Relaxed structures: NbO2

In NbO2, a fraction x of the Nb atoms was replaced by W. Every composition used one cell of 12 atoms with 4 of these sites, and the atoms and the lattice relaxed.

NbO2 (R3m), relaxed in vdW-DF2 (VASP):
{"group": "R3m", "cell": {"a": 3.04, "c": 14.952}, "sites": [["Nb", "3a", 0, 0, 0.0001], ["O", "3a", 0, 0, 0.2539], ["O", "3a", 0, 0, 0.4128]]}

NbO2 (R3m), relaxed in LDA (SIESTA):
{"group": "R3m", "cell": {"a": 2.937, "c": 14.218}, "sites": [["Nb", "3a", 0, 0, 0.0001], ["O", "3a", 0, 0, 0.2514], ["O", "3a", 0, 0, 0.4154]]}

Nb3WO8 (R3m), relaxed in rVV10 (our DFT code):
{"group": "R3m", "cell": {"a": 5.94, "c": 14.584}, "sites": [["Nb", "9b", 0.0035, 0.5018, 0.0001], ["O", "3a", 0, 0, 0.2514], ["O", "3a", 0, 0, 0.4159], ["O", "9b", 0.1712, 0.3423, 0.585], ["O", "9b", 0.1713, 0.3426, 0.7482], ["W", "3a", 0, 0, 0.9999]]}

NbWO4 (Pm), relaxed in r2SCAN+D3(BJ) (our DFT code):
{"group": "Pm", "cell": {"a": 5.02, "b": 2.885, "c": 5.179, "beta": 108.8}, "sites": [["Nb", "1a", 0.9965, 0, 0.0003], ["O", "1a", 0.2622, 0, 0.7586], ["O", "1a", 0.4226, 0, 0.2409], ["O", "1b", 0.744, 0.5, 0.7575], ["O", "1b", 0.9053, 0.5, 0.2435], ["W", "1b", 0.5029, 0.5, 0]]}

NbWO4 (Pm), relaxed in rVV10 (our DFT code):
{"group": "Pm", "cell": {"a": 5.097, "b": 2.931, "c": 5.167, "beta": 109.15}, "sites": [["Nb", "1a", 0.9969, 0, 0.0004], ["O", "1a", 0.2599, 0, 0.754], ["O", "1a", 0.4234, 0, 0.2454], ["O", "1b", 0.7432, 0.5, 0.7533], ["O", "1b", 0.9073, 0.5, 0.2478], ["W", "1b", 0.5029, 0.5, 0.9999]]}

NbWO4 (Pm), relaxed in vdW-DF2 (VASP):
{"group": "Pm", "cell": {"a": 5.17, "b": 2.973, "c": 5.304, "beta": 108.94}, "sites": [["Nb", "1a", 0.9967, 0, 0.0003], ["O", "1a", 0.2598, 0, 0.759], ["O", "1a", 0.4202, 0, 0.2406], ["O", "1b", 0.7468, 0.5, 0.7588], ["O", "1b", 0.9073, 0.5, 0.2421], ["W", "1b", 0.5029, 0.5, 0.9999]]}

NbWO4 (Pm), relaxed in LDA (SIESTA):
{"group": "Pm", "cell": {"a": 4.985, "b": 2.867, "c": 5.066, "beta": 109.06}, "sites": [["Nb", "1a", 0.9974, 0, 0.0003], ["O", "1a", 0.2602, 0, 0.7534], ["O", "1a", 0.4239, 0, 0.2462], ["O", "1b", 0.7424, 0.5, 0.7522], ["O", "1b", 0.9069, 0.5, 0.2487], ["W", "1b", 0.5028, 0.5, 0]]}

NbW3O8 (R3m), relaxed in rVV10 (our DFT code):
{"group": "R3m", "cell": {"a": 5.799, "c": 14.72}, "sites": [["Nb", "3a", 0, 0, 0.5001], ["O", "3a", 0, 0, 0.7508], ["O", "3a", 0, 0, 0.9157], ["O", "9b", 0.0077, 0.5038, 0.7505], ["O", "9b", 0.0077, 0.5039, 0.9163], ["W", "9b", 0.1676, 0.3352, 0.8334]]}

WO2 (R3m), relaxed in vdW-DF2 (VASP):
{"group": "R3m", "cell": {"a": 2.904, "c": 15.253}, "sites": [["O", "3a", 0, 0, 0.5846], ["O", "3a", 0, 0, 0.7487], ["W", "3a", 0, 0, 0]]}

WO2 (R3m), relaxed in LDA (SIESTA):
{"group": "R3m", "cell": {"a": 2.795, "c": 14.59}, "sites": [["O", "3a", 0, 0, 0.2496], ["O", "3a", 0, 0, 0.4172], ["W", "3a", 0, 0, 0.0001]]}
